Relaxed structures: ScIn2N3

Films of ScIn2N3 with (100) faces were cut to different thicknesses. Each has the bulk's composition, and bare surfaces. Indices refer to the conventional cell of the ordered crystal (Cmc21). On the hexagonal axes of the simpler crystal in which Sc and In aren't told apart, (100) is of the type {11-20}. The in-plane lattice was held at the bulk's, and all atoms relaxed.

ScIn2N3 (Cmc21), relaxed in r2SCAN (VASP):
{"group": "Cmc2_1", "cell": {"a": 10.626, "b": 6.13, "c": 5.614}, "sites": [["In", "8b", 0.1658, 0.1694, 0.4894], ["N", "4a", 0, 0.3423, 0.3652], ["N", "8b", 0.1632, 0.1685, 0.8776], ["Sc", "4a", 0, 0.3332, 0.989]]}

ScIn2N3 (Cmc21), relaxed in PBE (Quantum ESPRESSO):
{"group": "Cmc2_1", "cell": {"a": 10.674, "b": 6.152, "c": 5.656}, "sites": [["In", "8b", 0.1657, 0.1697, 0.4896], ["N", "4a", 0, 0.3439, 0.3637], ["N", "8b", 0.1625, 0.1693, 0.8776], ["Sc", "4a", 0, 0.3335, 0.99]]}

The (100) surface of ScIn2N3 (Cmc21), 5.3 Å film, relaxed in r2SCAN (VASP):
12
Lattice="6.1296 0 0 0 5.614 0 0 0 16.5444" pbc="T T F"
N 4.136 2.079 6.543
N 1.994 4.886 6.543
In 3.927 0.026 6.67
In 2.203 2.833 6.67
N 0.993 2.007 8.272
Sc 5.14 2.698 8.272
N 5.137 4.814 8.272
Sc 0.99 5.505 8.272
In 3.927 0.026 9.874
In 2.203 2.833 9.874
N 4.136 2.079 10.001
N 1.994 4.886 10.001

The (100) surface of ScIn2N3 (Cmc21), 5.3 Å film, relaxed in PBE (Quantum ESPRESSO):
12
Lattice="6.1521 0 0 0 5.6557 0 0 0 16.5444" pbc="T T F"
N 4.154 2.094 6.538
N 1.998 4.922 6.538
In 3.939 0.032 6.669
In 2.214 2.86 6.669
N 0.984 2.01 8.272
Sc 5.157 2.719 8.272
N 5.168 4.838 8.272
Sc 0.995 5.547 8.272
In 3.939 0.032 9.875
In 2.214 2.86 9.875
N 4.154 2.094 10.006
N 1.998 4.922 10.006

The (100) surface of ScIn2N3 (Cmc21), 10.7 Å film, relaxed in r2SCAN (VASP):
24
Lattice="6.1296 0 0 0 5.614 0 0 0 21.8921" pbc="T T F"
N 4.116 2.092 6.565
N 2.014 4.899 6.565
In 3.937 0.042 6.729
In 2.192 2.849 6.729
Sc 5.127 2.725 8.244
Sc 1.002 5.532 8.244
N 0.977 2.028 8.291
N 5.152 4.835 8.291
N 4.109 2.104 10.012
N 2.021 4.911 10.012
In 2.037 2.732 10.075
In 4.092 5.539 10.075
In 5.102 2.732 11.817
In 1.027 5.539 11.817
N 1.044 2.104 11.88
N 5.086 4.911 11.88
N 4.042 2.028 13.601
Sc 2.063 2.725 13.648
N 2.088 4.835 13.601
Sc 4.067 5.532 13.648
In 0.873 0.042 15.163
In 5.257 2.849 15.163
N 1.051 2.092 15.327
N 5.079 4.899 15.327

The (100) surface of ScIn2N3 (Cmc21), 10.7 Å film, relaxed in PBE (Quantum ESPRESSO):
24
Lattice="6.1521 0 0 0 5.6557 0 0 0 21.8921" pbc="T T F"
N 4.133 2.109 6.556
N 2.019 4.937 6.556
In 3.95 0.05 6.718
In 2.202 2.878 6.718
Sc 5.147 2.75 8.234
Sc 1.005 5.578 8.234
N 0.97 2.033 8.276
N 5.183 4.861 8.276
N 4.128 2.116 10.002
N 2.024 4.944 10.002
In 2.043 2.75 10.069
In 4.109 5.578 10.069
In 5.119 2.75 11.823
In 1.033 5.578 11.823
N 1.052 2.116 11.89
N 5.1 4.944 11.89
N 4.046 2.033 13.616
N 2.107 4.861 13.616
Sc 2.071 2.75 13.658
Sc 4.082 5.578 13.658
In 0.874 0.05 15.174
In 5.278 2.878 15.174
N 1.057 2.109 15.336
N 5.095 4.937 15.336

The (100) surface of ScIn2N3 (Cmc21), 16.0 Å film, relaxed in r2SCAN (VASP):
36
Lattice="6.1296 0 0 0 5.614 0 0 0 27.2398" pbc="T T F"
N 4.115 2.096 6.586
N 2.014 4.903 6.586
In 3.938 0.045 6.747
In 2.192 2.852 6.747
N 0.976 2.032 8.309
Sc 5.126 2.73 8.267
N 5.154 4.839 8.309
Sc 1.004 5.537 8.267
N 4.108 2.111 10.034
N 2.022 4.918 10.034
In 2.037 2.739 10.086
In 4.093 5.546 10.086
N 1.034 2.108 11.888
In 5.093 2.736 11.852
N 5.096 4.915 11.888
In 1.037 5.543 11.852
N 4.034 2.042 13.62
Sc 2.045 2.737 13.62
N 2.096 4.849 13.62
Sc 4.085 5.544 13.62
N 1.034 2.108 15.352
In 5.093 2.736 15.388
N 5.096 4.915 15.352
In 1.037 5.543 15.388
N 4.108 2.111 17.206
In 2.037 2.739 17.153
N 2.022 4.918 17.206
In 4.093 5.546 17.153
N 0.976 2.032 18.931
N 5.154 4.839 18.931
Sc 5.126 2.73 18.973
Sc 1.004 5.537 18.973
In 3.938 0.045 20.493
In 2.192 2.852 20.493
N 4.115 2.096 20.654
N 2.014 4.903 20.654

The (100) surface of ScIn2N3 (Cmc21), 16.0 Å film, relaxed in PBE (Quantum ESPRESSO):
36
Lattice="6.1521 0 0 0 5.6557 0 0 0 27.2398" pbc="T T F"
N 4.132 2.115 6.559
N 2.02 4.943 6.559
In 3.951 0.055 6.719
In 2.201 2.883 6.719
Sc 5.145 2.755 8.239
Sc 1.007 5.583 8.239
N 0.968 2.039 8.277
N 5.184 4.867 8.277
N 4.128 2.125 10.008
N 2.024 4.953 10.008
In 2.042 2.759 10.065
In 4.11 5.586 10.065
In 5.109 2.755 11.844
In 1.044 5.583 11.844
N 1.043 2.122 11.886
N 5.11 4.95 11.886
N 4.039 2.046 13.62
Sc 2.054 2.76 13.62
N 2.114 4.874 13.62
Sc 4.099 5.587 13.62
N 1.043 2.122 15.354
In 5.109 2.755 15.396
N 5.11 4.95 15.354
In 1.044 5.583 15.396
N 4.128 2.125 17.232
In 2.042 2.759 17.175
N 2.024 4.953 17.232
In 4.11 5.586 17.175
N 0.968 2.039 18.963
Sc 5.145 2.755 19.001
N 5.184 4.867 18.963
Sc 1.007 5.583 19.001
In 3.951 0.055 20.521
In 2.201 2.883 20.521
N 4.132 2.115 20.681
N 2.02 4.943 20.681
